Relaxed structures: MgZnO2

Biaxial strain was applied to MgZnO2 in the (0001) plane. Positive strain is tensile. The atoms and the rest of the lattice relaxed, so that the only stress is the imposed one.

MgZnO2 (P-6m2), relaxed in PBEsol+U (VASP):
{"group": "P-6m2", "cell": {"a": 3.418, "c": 4.18}, "sites": [["Mg", "1a", 0, 0, 0], ["O", "1b", 0, 0, 0.5], ["O", "1c", "1/3", "2/3", 0], ["Zn", "1d", "1/3", "2/3", 0.5]]}

MgZnO2 (P-6m2), relaxed in optB88-vdW (SIESTA):
{"group": "P-6m2", "cell": {"a": 3.509, "c": 4.325}, "sites": [["Mg", "1a", 0, 0, 0], ["O", "1b", 0, 0, 0.5], ["O", "1c", "1/3", "2/3", 0], ["Zn", "1d", "1/3", "2/3", 0.5]]}

MgZnO2 (P-6m2), -1% biaxial strain in the (0001) plane, relaxed in PBEsol+U (VASP):
{"group": "P-6m2", "cell": {"a": 3.384, "c": 4.215}, "sites": [["Mg", "1a", 0, 0, 0], ["O", "1b", 0, 0, 0.5], ["O", "1c", "1/3", "2/3", 0], ["Zn", "1d", "1/3", "2/3", 0.5]]}

MgZnO2 (P-6m2), -1% biaxial strain in the (0001) plane, relaxed in optB88-vdW (SIESTA):
{"group": "P-6m2", "cell": {"a": 3.473, "c": 4.357}, "sites": [["Mg", "1a", 0, 0, 0], ["O", "1b", 0, 0, 0.5], ["O", "1c", "1/3", "2/3", 0], ["Zn", "1d", "1/3", "2/3", 0.5]]}

MgZnO2 (P-6m2), -2% biaxial strain in the (0001) plane, relaxed in PBEsol+U (VASP):
{"group": "P-6m2", "cell": {"a": 3.35, "c": 4.253}, "sites": [["Mg", "1a", 0, 0, 0], ["O", "1b", 0, 0, 0.5], ["O", "1c", "1/3", "2/3", 0], ["Zn", "1d", "1/3", "2/3", 0.5]]}

MgZnO2 (P-6m2), -2% biaxial strain in the (0001) plane, relaxed in optB88-vdW (SIESTA):
{"group": "P-6m2", "cell": {"a": 3.438, "c": 4.397}, "sites": [["Mg", "1a", 0, 0, 0], ["O", "1b", 0, 0, 0.5], ["O", "1c", "1/3", "2/3", 0], ["Zn", "1d", "1/3", "2/3", 0.5]]}

MgZnO2 (P-6m2), -3% biaxial strain in the (0001) plane, relaxed in PBEsol (Quantum ESPRESSO):
{"group": "P-6m2", "cell": {"a": 3.367, "c": 4.41}, "sites": [["Mg", "1a", 0, 0, 0], ["O", "1b", 0, 0, 0.5], ["O", "1c", "1/3", "2/3", 0], ["Zn", "1d", "1/3", "2/3", 0.5]]}

MgZnO2 (P-6m2), -3% biaxial strain in the (0001) plane, relaxed in PBEsol+U (VASP):
{"group": "P-6m2", "cell": {"a": 3.316, "c": 4.294}, "sites": [["Mg", "1a", 0, 0, 0], ["O", "1b", 0, 0, 0.5], ["O", "1c", "1/3", "2/3", 0], ["Zn", "1d", "1/3", "2/3", 0.5]]}

MgZnO2 (P-6m2), -3% biaxial strain in the (0001) plane, relaxed in optB88-vdW (SIESTA):
{"group": "P-6m2", "cell": {"a": 3.403, "c": 4.437}, "sites": [["Mg", "1a", 0, 0, 0], ["O", "1b", 0, 0, 0.5], ["O", "1c", "1/3", "2/3", 0], ["Zn", "1d", "1/3", "2/3", 0.5]]}

MgZnO2 (P-6m2), -3% biaxial strain in the (0001) plane, other dimensions held, relaxed in PBEsol (Quantum ESPRESSO):
{"group": "P-6m2", "cell": {"a": 3.367, "c": 4.281}, "sites": [["Mg", "1a", 0, 0, 0], ["O", "1b", 0, 0, 0.5], ["O", "1c", "1/3", "2/3", 0], ["Zn", "1d", "1/3", "2/3", 0.5]]}

MgZnO2 (P-6m2), -3% biaxial strain in the (0001) plane, other dimensions held, relaxed in PBEsol+U (VASP):
{"group": "P-6m2", "cell": {"a": 3.316, "c": 4.18}, "sites": [["Mg", "1a", 0, 0, 0], ["O", "1b", 0, 0, 0.5], ["O", "1c", "1/3", "2/3", 0], ["Zn", "1d", "1/3", "2/3", 0.5]]}

MgZnO2 (P-6m2), -3% biaxial strain in the (0001) plane, other dimensions held, relaxed in optB88-vdW (SIESTA):
{"group": "P-6m2", "cell": {"a": 3.403, "c": 4.327}, "sites": [["Mg", "1a", 0, 0, 0], ["O", "1b", 0, 0, 0.5], ["O", "1c", "1/3", "2/3", 0], ["Zn", "1d", "1/3", "2/3", 0.5]]}
